Relaxed structures: La3Ti4O12

One point defect at a time was put into La3Ti4O12: O vacancy (site 4 of 5); La vacancy (site 1 of 3); Ti-on-La antisite (site 2 of 3). The perfect cell has 38 atoms. Its lattice was held, and the atoms relaxed.

La3Ti4O12 (Amm2), relaxed in r2SCAN:
{"group": "Amm2", "cell": {"a": 7.775, "b": 7.729, "c": 7.837}, "sites": [["La", "2a", 0, 0, 0.503], ["La", "2a", 0, 0, 0.9976], ["La", "2b", 0.5, 0, 0.506], ["O", "4c", 0.2001, 0, 0.2443], ["O", "4c", 0.2789, 0, 0.7447], ["O", "4d", 0, 0.209, 0.7533], ["O", "4e", 0.5, 0.2121, 0.2543], ["O", "8f", 0.2399, 0.2341, 0.4991], ["Ti", "8f", 0.2584, 0.2498, 0.2509]]}

La3Ti4O12 (Amm2), relaxed in PBEsol:
{"group": "Amm2", "cell": {"a": 7.725, "b": 7.682, "c": 7.804}, "sites": [["La", "2a", 0, 0, 0.5031], ["La", "2a", 0, 0, 0.9972], ["La", "2b", 0.5, 0, 0.5059], ["O", "4c", 0.1972, 0, 0.2436], ["O", "4c", 0.2814, 0, 0.745], ["O", "4d", 0, 0.2063, 0.7534], ["O", "4e", 0.5, 0.2093, 0.2549], ["O", "8f", 0.2395, 0.2338, 0.4992], ["Ti", "8f", 0.2579, 0.2497, 0.2509]]}

La3Ti4O12 (Amm2), relaxed in r2SCAN+D3(BJ):
{"group": "Amm2", "cell": {"a": 7.757, "b": 7.702, "c": 7.814}, "sites": [["La", "2a", 0, 0, 0.5023], ["La", "2a", 0, 0, 0.9967], ["La", "2b", 0.5, 0, 0.5068], ["O", "4c", 0.1997, 0, 0.2427], ["O", "4c", 0.2791, 0, 0.7476], ["O", "4d", 0, 0.2094, 0.7533], ["O", "4e", 0.5, 0.2112, 0.2535], ["O", "8f", 0.2407, 0.2322, 0.4992], ["Ti", "8f", 0.2586, 0.2496, 0.2509]]}

A neutral O vacancy (site 4 of 5) in La3Ti4O12 (Amm2), 38-atom cell, relaxed in r2SCAN:
37
Lattice="0 -7.7293 0 7.7751 0 0 0 0 7.8371" pbc="T T T"
La 3.888 -3.941 0.038
O 1.733 -2.026 0.009
O 6.042 -2.026 0.009
O 0 -5.506 1.879
O 2.173 -3.845 1.926
O 5.602 -3.845 1.926
O 1.604 -0.008 1.891
O 6.171 -0.008 1.891
Ti 2.005 -5.796 1.953
Ti 5.77 -5.796 1.953
Ti 1.974 -1.94 1.959
Ti 5.801 -1.94 1.959
O 3.888 -6.065 2.059
O 0 -2.23 2.215
O 1.763 -5.917 3.905
O 6.012 -5.917 3.905
La 0 -3.941 3.929
O 2.093 -1.751 3.9
O 5.682 -1.751 3.9
La 0 -0.029 3.917
La 3.888 -7.661 3.99
O 0 -1.677 5.732
O 3.888 -5.57 5.795
O 1.583 -3.863 5.824
O 6.192 -3.863 5.824
Ti 2.007 -5.803 5.884
Ti 5.768 -5.803 5.884
Ti 2.025 -1.935 5.856
Ti 5.75 -1.935 5.856
O 2.113 -0.002 5.874
O 5.662 -0.002 5.874
O 0 -6.072 5.993
O 3.888 -2.236 6.068
O 1.961 -5.643 7.826
O 5.814 -5.643 7.826
La 0 -3.899 7.824
La 0 -0.031 7.777

A neutral O vacancy (site 4 of 5) in La3Ti4O12 (Amm2), 38-atom cell, relaxed in PBEsol:
37
Lattice="0 -7.682 0 7.7253 0 0 0 0 7.8043" pbc="T T T"
La 3.863 -3.931 0.037
O 1.711 -2.027 0.006
O 6.015 -2.027 0.006
Ti 1.986 -5.76 1.942
Ti 5.739 -5.76 1.942
O 0 -5.441 1.878
O 2.185 -3.815 1.943
O 5.54 -3.815 1.943
O 1.566 -0.006 1.863
O 6.16 -0.006 1.863
O 3.863 -6.049 2.047
Ti 1.92 -1.932 1.958
Ti 5.805 -1.932 1.958
O 0 -2.223 2.208
O 1.754 -5.898 3.89
O 5.972 -5.898 3.89
La 0 -3.942 3.917
O 2.102 -1.718 3.875
O 5.623 -1.718 3.875
La 0 -0.027 3.898
La 3.863 -7.566 4.003
O 0 -1.663 5.688
O 3.863 -5.53 5.77
O 1.556 -3.842 5.779
O 6.169 -3.842 5.779
Ti 2.012 -1.923 5.828
Ti 5.713 -1.923 5.828
Ti 1.987 -5.765 5.861
Ti 5.738 -5.765 5.861
O 2.105 -0.004 5.873
O 5.62 -0.004 5.873
O 0 -6.04 5.967
O 3.863 -2.249 6.055
La 0 -0.047 7.728
O 1.949 -5.586 7.795
O 5.776 -5.586 7.795
La 0 -3.886 7.77

A neutral O vacancy (site 4 of 5) in La3Ti4O12 (Amm2), 38-atom cell, relaxed in r2SCAN+D3(BJ):
37
Lattice="0 -7.7023 0 7.7568 0 0 0 0 7.8142" pbc="T T T"
La 3.878 -3.913 0.039
O 1.76 -2.032 0.009
O 5.997 -2.032 0.009
Ti 2.004 -5.775 1.948
Ti 5.753 -5.775 1.948
O 0 -5.49 1.874
O 2.176 -3.835 1.939
O 5.581 -3.835 1.939
O 1.6 -0.01 1.879
O 6.157 -0.01 1.879
Ti 1.983 -1.931 1.954
Ti 5.774 -1.931 1.954
O 3.878 -6.056 2.051
O 0 -2.228 2.176
O 1.762 -5.903 3.895
O 5.995 -5.903 3.895
La 0 -3.92 3.905
O 2.072 -1.742 3.888
O 5.684 -1.742 3.888
La 0 -0.029 3.904
La 3.878 -7.638 3.985
O 0 -1.665 5.737
O 3.878 -5.538 5.775
O 1.572 -3.849 5.8
O 6.185 -3.849 5.8
Ti 2.02 -1.929 5.842
Ti 5.737 -1.929 5.842
Ti 2.003 -5.779 5.866
Ti 5.754 -5.779 5.866
O 2.116 -0.001 5.868
O 5.641 -0.001 5.868
O 0 -6.056 5.976
O 3.878 -2.233 6.023
O 1.957 -5.615 7.804
O 5.8 -5.615 7.804
La 0 -3.88 7.802
La 0 -0.028 7.759

A neutral La vacancy (site 1 of 3) in La3Ti4O12 (Amm2), 38-atom cell, relaxed in r2SCAN:
{"group": "Pmm2", "cell": {"a": 7.729, "b": 7.775, "c": 7.837}, "sites": [["La", "1a", 0, 0, 0.5124], ["La", "1b", 0, 0.5, 0.4953], ["La", "1c", 0.5, 0, 0.0037], ["La", "1c", 0.5, 0, 0.5059], ["La", "1d", 0.5, 0.5, 0.0076], ["O", "2e", 0.2321, 0, 0.7411], ["O", "2e", 0.2874, 0, 0.2514], ["O", "2f", 0.2249, 0.5, 0.2534], ["O", "2f", 0.2736, 0.5, 0.7507], ["O", "2g", 0, 0.2255, 0.2714], ["O", "2g", 0, 0.2711, 0.7207], ["O", "2h", 0.5, 0.2142, 0.7489], ["O", "2h", 0.5, 0.2711, 0.2413], ["O", "4i", 0.2494, 0.2375, 0.4966], ["O", "4i", 0.2736, 0.2503, 0.9979], ["Ti", "4i", 0.2459, 0.253, 0.2511], ["Ti", "4i", 0.2465, 0.2548, 0.7595]]}

A neutral La vacancy (site 1 of 3) in La3Ti4O12 (Amm2), 38-atom cell, relaxed in PBEsol:
{"group": "Pmm2", "cell": {"a": 7.682, "b": 7.725, "c": 7.804}, "sites": [["La", "1a", 0, 0, 0.5135], ["La", "1b", 0, 0.5, 0.4913], ["La", "1c", 0.5, 0, 0.0018], ["La", "1c", 0.5, 0, 0.504], ["La", "1d", 0.5, 0.5, 0.0061], ["O", "2e", 0.2273, 0, 0.7444], ["O", "2e", 0.2909, 0, 0.2503], ["O", "2f", 0.2211, 0.5, 0.2553], ["O", "2f", 0.2793, 0.5, 0.752], ["O", "2g", 0, 0.2225, 0.2735], ["O", "2g", 0, 0.2754, 0.7195], ["O", "2h", 0.5, 0.2093, 0.7477], ["O", "2h", 0.5, 0.2753, 0.2444], ["O", "4i", 0.2506, 0.2354, 0.4981], ["O", "4i", 0.2761, 0.2507, 0.9988], ["Ti", "4i", 0.2465, 0.2525, 0.2492], ["Ti", "4i", 0.2471, 0.2546, 0.7569]]}

A neutral La vacancy (site 1 of 3) in La3Ti4O12 (Amm2), 38-atom cell, relaxed in r2SCAN+D3(BJ):
{"group": "Pmm2", "cell": {"a": 7.702, "b": 7.757, "c": 7.814}, "sites": [["La", "1a", 0, 0, 0.5113], ["La", "1b", 0, 0.5, 0.4942], ["La", "1c", 0.5, 0, 0.0027], ["La", "1c", 0.5, 0, 0.5046], ["La", "1d", 0.5, 0.5, 0.0066], ["O", "2e", 0.2304, 0, 0.7424], ["O", "2e", 0.287, 0, 0.2521], ["O", "2f", 0.224, 0.5, 0.2534], ["O", "2f", 0.2759, 0.5, 0.7514], ["O", "2g", 0, 0.2246, 0.2712], ["O", "2g", 0, 0.2732, 0.7225], ["O", "2h", 0.5, 0.2128, 0.7489], ["O", "2h", 0.5, 0.2714, 0.2433], ["O", "4i", 0.2487, 0.2378, 0.4978], ["O", "4i", 0.274, 0.2502, 0.9986], ["Ti", "4i", 0.2459, 0.2531, 0.2491], ["Ti", "4i", 0.2465, 0.2548, 0.7578]]}

A neutral Ti-on-La antisite (site 2 of 3) in La3Ti4O12 (Amm2), 38-atom cell, relaxed in r2SCAN:
{"group": "Pmm2", "cell": {"a": 7.729, "b": 7.775, "c": 7.837}, "sites": [["La", "1a", 0, 0, 0.0081], ["La", "1b", 0, 0.5, 0.4855], ["La", "1c", 0.5, 0, 0.0003], ["La", "1c", 0.5, 0, 0.4948], ["La", "1d", 0.5, 0.5, 0.0594], ["O", "2e", 0.2326, 0, 0.7681], ["O", "2e", 0.2504, 0, 0.205], ["O", "2f", 0.2394, 0.5, 0.7115], ["O", "2f", 0.2535, 0.5, 0.2795], ["O", "2g", 0, 0.2237, 0.7609], ["O", "2g", 0, 0.255, 0.2153], ["O", "2h", 0.5, 0.221, 0.7178], ["O", "2h", 0.5, 0.2314, 0.2683], ["O", "4i", 0.2029, 0.2016, 0.497], ["O", "4i", 0.2898, 0.267, 0.9924], ["Ti", "1a", 0, 0, 0.6135], ["Ti", "4i", 0.2413, 0.2484, 0.2566], ["Ti", "4i", 0.2542, 0.2615, 0.7504]]}

A neutral Ti-on-La antisite (site 2 of 3) in La3Ti4O12 (Amm2), 38-atom cell, relaxed in PBEsol:
{"group": "Pmm2", "cell": {"a": 7.682, "b": 7.725, "c": 7.804}, "sites": [["La", "1a", 0, 0, 0.0092], ["La", "1b", 0, 0.5, 0.4801], ["La", "1c", 0.5, 0, 0.495], ["La", "1c", 0.5, 0, 0.9994], ["La", "1d", 0.5, 0.5, 0.0613], ["O", "2e", 0.2329, 0, 0.7692], ["O", "2e", 0.2496, 0, 0.2034], ["O", "2f", 0.2359, 0.5, 0.7092], ["O", "2f", 0.2554, 0.5, 0.2807], ["O", "2g", 0, 0.2198, 0.7644], ["O", "2g", 0, 0.2568, 0.2152], ["O", "2h", 0.5, 0.2207, 0.7172], ["O", "2h", 0.5, 0.23, 0.2703], ["O", "4i", 0.2002, 0.1986, 0.498], ["O", "4i", 0.2909, 0.2677, 0.9933], ["Ti", "1a", 0, 0, 0.6137], ["Ti", "4i", 0.2421, 0.248, 0.255], ["Ti", "4i", 0.2537, 0.2611, 0.7493]]}

A neutral Ti-on-La antisite (site 2 of 3) in La3Ti4O12 (Amm2), 38-atom cell, relaxed in r2SCAN+D3(BJ):
{"group": "Pmm2", "cell": {"a": 7.702, "b": 7.757, "c": 7.814}, "sites": [["La", "1a", 0, 0, 0.008], ["La", "1b", 0, 0.5, 0.485], ["La", "1c", 0.5, 0, 0.4946], ["La", "1c", 0.5, 0, 0.9997], ["La", "1d", 0.5, 0.5, 0.0572], ["O", "2e", 0.2334, 0, 0.7687], ["O", "2e", 0.2502, 0, 0.2056], ["O", "2f", 0.2401, 0.5, 0.7113], ["O", "2f", 0.2546, 0.5, 0.2804], ["O", "2g", 0, 0.2241, 0.762], ["O", "2g", 0, 0.2564, 0.2146], ["O", "2h", 0.5, 0.2218, 0.7175], ["O", "2h", 0.5, 0.2315, 0.2691], ["O", "4i", 0.2016, 0.2007, 0.4975], ["O", "4i", 0.2896, 0.2671, 0.993], ["Ti", "1a", 0, 0, 0.6121], ["Ti", "4i", 0.2416, 0.2487, 0.256], ["Ti", "4i", 0.2538, 0.2614, 0.7499]]}
